Crystal record: CuLaH2 (P-3m1)

CuLaH2 was derived from LiLaH2 (P-3m1; itself made from LaI by substitution) by replacing Li by Cu.

Method
The geometry is from PBEsol (420 eV cutoff) under symmetry constraints. Values from the machine-learned potential PET-OMat-S and r2SCAN follow a separate relaxation.

Computing times, on virtual CPUs of a shared Intel Xeon (Granite Rapids) server
Method | k-points | One run
PBEsol | 13×13×6 | 23 s on 1 CPU
r2SCAN | 13×13×6 | 14 s on 1 CPU
PET-OMat-S | n/a | under 1 s on 1 CPU
One run is the wall time to compute the 4-atom cell from scratch, at fixed geometry with those k-points, plus any analysis of its bands, orbitals and charges, which differs between methods.

A machine-learned potential finds that this structure, once disturbed, distorts and gains at least 619 meV per atom. The density of states is a broadened average over interpolated bands, and can be 20% or more from the value at the Fermi level itself. In a related crystal, the mean Fermi velocity still moved on a denser k-mesh. The Fermi velocity is from interpolated bands, which at times puts it 10 to 20% too low.

Structure
The crystal is trigonal, P-3m1 (No. 164), with a = 3.158 Å, c = 5.865 Å. Its sites are H 2d (1/3, 2/3, 0.323); Cu 1b (0, 0, 1/2); La 1a (0, 0, 0).

Properties
Formation energy (eV/atom): PBEsol gives 0.237, PET-OMat-S gives 0.259, r2SCAN gives 0.275
Volume per atom (Å³): PBEsol gives 12.67, PET-OMat-S gives 13.11, r2SCAN gives 13.23
Density of states at E_F (states/eV per atom): PBEsol gives 0.44, r2SCAN gives 0.36
Mean Fermi velocity (10⁵ m/s): PBEsol gives 5.5, r2SCAN gives 5.8

It has no band gap in PBEsol.

Stability
At 0 K, PET-OMat-S finds it unstable against strain. In PBEsol it is unstable against its elements.